Relaxed structures: Ba2SrWO6

In Ba2SrWO6, one O atom in 24 (5-fold site) was replaced by P or Se. All runs used one cell of 40 atoms, in which the atoms and the lattice relaxed.

Ba2SrWO6 (C2/m), relaxed in PBEsol:
{"group": "C2/m", "cell": {"a": 10.349, "b": 5.988, "c": 6.104, "beta": 124.84}, "sites": [["Ba", "4i", 0.2473, 0, 0.7383], ["O", "4i", 0.2185, 0.5, 0.7974], ["O", "8j", 0.0448, 0.2732, 0.3273], ["Sr", "2a", 0, 0, 0], ["W", "2d", 0, 0.5, 0.5]]}

Ba2SrWO6 (C2/m), relaxed in HSE03:
{"group": "C2/m", "cell": {"a": 10.421, "b": 6.032, "c": 6.123, "beta": 124.9}, "sites": [["Ba", "4i", 0.2474, 0, 0.7391], ["O", "4i", 0.2173, 0.5, 0.792], ["O", "8j", 0.0418, 0.2754, 0.3253], ["Sr", "2a", 0, 0, 0], ["W", "2d", 0, 0.5, 0.5]]}

P substituting for O (5-fold site) in Ba2SrWO6 (C2/m), 1 in 24, spin-polarized, relaxed in HSE06:
40
Lattice="-3.4081 6.0161 5.1276 -3.4081 -6.0161 5.1276 10.4743 0 0.2294" pbc="T T T"
P 2.36 0 1.005
O -0.715 -1.589 1.563
Ba 7.068 0 1.562
O -0.715 1.589 1.563
O 4.73 -1.34 2.148
O 4.73 1.34 2.148
W 3.74 0 3.091
O 7.749 -1.635 3.642
O 7.749 1.635 3.642
Ba 0.091 0 3.709
O 2.581 -1.332 3.805
O 2.581 1.332 3.805
O -0.396 -2.953 3.878
O -0.396 2.953 3.878
Ba 5.34 -3.045 4.055
Ba 5.34 3.045 4.055
O 4.91 0 4.531
Sr -3.308 0 5.08
Sr 1.747 -3.125 5.326
Sr 1.747 3.125 5.326
O -1.194 0 6.326
O 4.048 -3.119 6.387
O 4.048 3.119 6.387
Ba -1.683 -2.946 6.632
O -4.082 -1.741 6.629
O -4.082 1.741 6.629
Ba -1.683 2.946 6.632
Ba 3.463 0 6.674
O 1.079 -1.382 6.936
O 1.079 1.382 6.936
W 5.342 -3.052 7.841
W 0.077 0 7.802
W 5.342 3.052 7.841
Ba -3.388 0 8.501
O 4.323 -1.656 8.646
O 4.323 1.656 8.646
O -0.991 -1.338 8.689
O -0.991 1.338 8.689
O 1.344 0 9.249
Sr 3.514 0 10.294

P substituting for O (5-fold site) in Ba2SrWO6 (C2/m), 1 in 24, spin-polarized, relaxed in PBEsol:
40
Lattice="-3.3866 5.9723 5.1253 -3.3866 -5.9723 5.1253 10.3772 0 0.2085" pbc="T T T"
P 2.382 0 0.969
Ba 6.979 0 1.538
O -0.673 -1.566 1.566
O -0.673 1.566 1.566
O 4.678 -1.35 2.144
O 4.678 1.35 2.144
W 3.664 0 3.085
O 7.647 -1.603 3.596
O 7.647 1.603 3.596
Ba 0.069 0 3.687
O 2.5 -1.338 3.791
O 2.5 1.338 3.791
O -0.397 -2.933 3.889
O -0.397 2.933 3.889
Ba 5.285 -3.028 4.041
Ba 5.285 3.028 4.041
O 4.854 0 4.522
Sr -3.272 0 5.07
Sr 1.696 -3.112 5.32
Sr 1.696 3.112 5.32
O 3.989 -3.103 6.341
O -1.175 0 6.301
O 3.989 3.103 6.341
O -4.044 -1.724 6.602
O -4.044 1.724 6.602
Ba -1.671 -2.944 6.653
Ba 3.424 0 6.656
Ba -1.671 2.944 6.653
O 1.096 -1.389 6.952
O 1.096 1.389 6.952
W 5.277 -3.03 7.809
W 0.072 0 7.798
W 5.277 3.03 7.809
Ba -3.372 0 8.467
O 4.259 -1.625 8.616
O 4.259 1.625 8.616
O -1.011 -1.343 8.678
O -1.011 1.343 8.678
O 1.319 0 9.276
Sr 3.48 0 10.276

P substituting for O (5-fold site) in Ba2SrWO6 (C2/m), 1 in 24, spin-polarized, relaxed in r2SCAN:
40
Lattice="-3.422 6.0256 5.133 -3.422 -6.0256 5.133 10.4913 0 0.2125" pbc="T T T"
P 2.367 0 1
Ba 7.073 0 1.539
O -0.722 -1.591 1.558
O -0.722 1.591 1.558
O 4.737 -1.348 2.136
O 4.737 1.348 2.136
W 3.732 0 3.077
O 7.764 -1.635 3.64
O 7.764 1.635 3.64
Ba 0.079 0 3.731
O 2.581 -1.34 3.812
O 2.581 1.34 3.812
O -0.388 -2.966 3.882
O -0.388 2.966 3.882
Ba 5.339 -3.047 4.057
Ba 5.339 3.047 4.057
O 4.92 0 4.517
Sr -3.323 0 5.084
Sr 1.733 -3.134 5.322
Sr 1.733 3.134 5.322
O -1.217 0 6.326
O 4.025 -3.121 6.388
O 4.025 3.121 6.388
Ba -1.69 -2.947 6.62
O -4.111 -1.743 6.617
O -4.111 1.743 6.617
Ba -1.69 2.947 6.62
Ba 3.461 0 6.658
O 1.064 -1.388 6.922
O 1.064 1.388 6.922
W 5.338 -3.055 7.834
W 0.067 0 7.801
W 5.338 3.055 7.834
Ba -3.412 0 8.502
O 4.326 -1.651 8.653
O -0.998 -1.343 8.698
O -0.998 1.343 8.698
O 4.326 1.651 8.653
O 1.347 0 9.245
Sr 3.505 0 10.29

P substituting for O (5-fold site) in Ba2SrWO6 (C2/m), 1 in 24, spin-polarized, relaxed in HSE03:
40
Lattice="-3.4088 6.0183 5.1295 -3.4088 -6.0183 5.1295 10.4771 0 0.2299" pbc="T T T"
P 2.36 0 1.005
O -0.713 -1.59 1.563
Ba 7.069 0 1.563
O -0.713 1.59 1.563
O 4.731 -1.34 2.149
O 4.731 1.34 2.149
W 3.739 0 3.092
O 7.751 -1.635 3.643
O 7.751 1.635 3.643
Ba 0.091 0 3.709
O 2.581 -1.333 3.808
O 2.581 1.333 3.808
O -0.397 -2.954 3.88
O -0.397 2.954 3.88
Ba 5.342 -3.046 4.056
Ba 5.342 3.046 4.056
O 4.911 0 4.532
Sr -3.309 0 5.082
Sr 1.748 -3.125 5.328
Sr 1.748 3.125 5.328
O -1.193 0 6.328
O 4.05 -3.121 6.389
O 4.05 3.121 6.389
Ba -1.683 -2.947 6.635
O -4.082 -1.741 6.632
O -4.082 1.741 6.632
Ba -1.683 2.947 6.635
Ba 3.464 0 6.676
O 1.081 -1.383 6.94
O 1.081 1.383 6.94
W 5.345 -3.054 7.845
W 0.077 0 7.805
W 5.345 3.054 7.845
Ba -3.389 0 8.505
O 4.324 -1.656 8.65
O 4.324 1.656 8.65
O -0.992 -1.339 8.693
O -0.992 1.339 8.693
O 1.344 0 9.254
Sr 3.514 0 10.297

Se substituting for O (5-fold site) in Ba2SrWO6 (C2/m), 1 in 24, relaxed in HSE06:
40
Lattice="-3.4219 6.0211 5.1038 -3.4219 -6.0211 5.1038 10.5463 0 0.2498" pbc="T T T"
Se 2.314 0 1.016
O -0.792 -1.594 1.54
O -0.792 1.594 1.54
Ba 7.148 0 1.589
O 4.822 -1.336 2.17
O 4.822 1.336 2.17
W 3.853 0 3.107
Ba 0.165 0 3.645
O 7.783 -1.662 3.667
O 7.783 1.662 3.667
O 2.671 -1.334 3.798
O 2.671 1.334 3.798
O -0.406 -2.939 3.876
O -0.406 2.939 3.876
Ba 5.383 -3.055 4.064
Ba 5.383 3.055 4.064
O 4.967 0 4.557
Sr -3.308 0 5.061
Sr 1.789 -3.121 5.303
Sr 1.789 3.121 5.303
O -1.189 0 6.279
O 4.073 -3.071 6.391
O 4.073 3.071 6.391
Ba -1.694 -2.928 6.555
O -4.089 -1.747 6.611
O -4.089 1.747 6.611
Ba -1.694 2.928 6.555
Ba 3.484 0 6.67
O 1.089 -1.38 6.897
O 1.089 1.38 6.897
W 5.381 -3.044 7.837
W 0.08 0 7.755
W 5.381 3.044 7.837
Ba -3.371 0 8.465
O -0.996 -1.344 8.629
O -0.996 1.344 8.629
O 4.374 -1.643 8.654
O 4.374 1.643 8.654
O 1.333 0 9.216
Sr 3.506 0 10.265

Se substituting for O (5-fold site) in Ba2SrWO6 (C2/m), 1 in 24, relaxed in PBEsol:
40
Lattice="-3.4049 5.9819 5.0866 -3.4049 -5.9819 5.0866 10.4698 0 0.2326" pbc="T T T"
Se 2.309 0 0.99
O -0.756 -1.569 1.557
Ba 7.089 0 1.576
O -0.756 1.569 1.557
O 4.8 -1.341 2.148
O 4.8 1.341 2.148
W 3.814 0 3.08
O 7.688 -1.642 3.63
Ba 0.167 0 3.631
O 7.688 1.642 3.63
O 2.618 -1.343 3.762
O 2.618 1.343 3.762
O -0.419 -2.924 3.905
O -0.419 2.924 3.905
Ba 5.338 -3.039 4.033
Ba 5.338 3.039 4.033
O 4.921 0 4.551
Sr -3.284 0 5.043
Sr 1.759 -3.107 5.272
Sr 1.759 3.107 5.272
O -1.162 0 6.208
O 4.033 -3.054 6.334
O 4.033 3.054 6.334
Ba -1.684 -2.919 6.521
Ba -1.684 2.919 6.521
O -4.053 -1.73 6.585
Ba 3.45 0 6.637
O -4.053 1.73 6.585
O 1.107 -1.387 6.883
O 1.107 1.387 6.883
W 0.07 0 7.718
W 5.331 -3.023 7.799
W 5.331 3.023 7.799
Ba -3.364 0 8.426
O 4.314 -1.613 8.611
O -1.029 -1.349 8.572
O -1.029 1.349 8.572
O 4.314 1.613 8.611
O 1.293 0 9.214
Sr 3.46 0 10.223

Se substituting for O (5-fold site) in Ba2SrWO6 (C2/m), 1 in 24, relaxed in r2SCAN:
40
Lattice="-3.4365 6.0307 5.1085 -3.4365 -6.0307 5.1085 10.5661 0 0.2331" pbc="T T T"
Se 2.319 0 1.012
O -0.802 -1.595 1.535
O -0.802 1.595 1.535
Ba 7.158 0 1.565
O 4.835 -1.343 2.159
O 4.835 1.343 2.159
W 3.856 0 3.095
O 7.801 -1.663 3.665
Ba 0.152 0 3.673
O 7.801 1.663 3.665
O 2.675 -1.343 3.799
O 2.675 1.343 3.799
O -0.395 -2.951 3.879
O -0.395 2.951 3.879
Ba 5.382 -3.06 4.067
Ba 5.382 3.06 4.067
O 4.976 0 4.552
Sr -3.326 0 5.063
Sr 1.775 -3.131 5.297
Sr 1.775 3.131 5.297
O -1.212 0 6.273
O 4.051 -3.071 6.392
O 4.051 3.071 6.392
Ba -1.702 -2.931 6.543
Ba -1.702 2.931 6.543
O -4.119 -1.75 6.599
O -4.119 1.75 6.599
Ba 3.479 0 6.658
O 1.071 -1.387 6.879
O 1.071 1.387 6.879
W 5.379 -3.047 7.829
W 0.068 0 7.751
W 5.379 3.047 7.829
Ba -3.399 0 8.465
O -1.005 -1.348 8.635
O -1.005 1.348 8.635
O 4.381 -1.638 8.661
O 4.381 1.638 8.661
O 1.337 0 9.205
Sr 3.498 0 10.261

Se substituting for O (5-fold site) in Ba2SrWO6 (C2/m), 1 in 24, relaxed in HSE03:
40
Lattice="-3.4235 6.0232 5.1055 -3.4235 -6.0232 5.1055 10.5509 0 0.2495" pbc="T T T"
Se 2.313 0 1.016
O -0.792 -1.594 1.542
O -0.792 1.594 1.542
Ba 7.151 0 1.59
O 4.824 -1.336 2.169
O 4.824 1.336 2.169
W 3.855 0 3.106
Ba 0.165 0 3.646
O 7.785 -1.663 3.668
O 7.785 1.663 3.668
O 2.672 -1.335 3.799
O 2.672 1.335 3.799
O -0.408 -2.941 3.88
O -0.408 2.941 3.88
Ba 5.385 -3.056 4.064
Ba 5.385 3.056 4.064
O 4.969 0 4.557
Sr -3.31 0 5.062
Sr 1.79 -3.121 5.303
Sr 1.79 3.121 5.303
O -1.188 0 6.279
O 4.076 -3.072 6.392
O 4.076 3.072 6.392
Ba -1.695 -2.929 6.556
O -4.091 -1.747 6.615
O -4.091 1.747 6.615
Ba -1.695 2.929 6.556
Ba 3.487 0 6.671
O 1.091 -1.38 6.9
O 1.091 1.38 6.9
W 5.384 -3.045 7.84
W 0.08 0 7.757
W 5.384 3.045 7.84
Ba -3.372 0 8.47
O -0.997 -1.345 8.63
O -0.997 1.345 8.63
O 4.374 -1.644 8.656
O 4.374 1.644 8.656
O 1.331 0 9.22
Sr 3.506 0 10.268
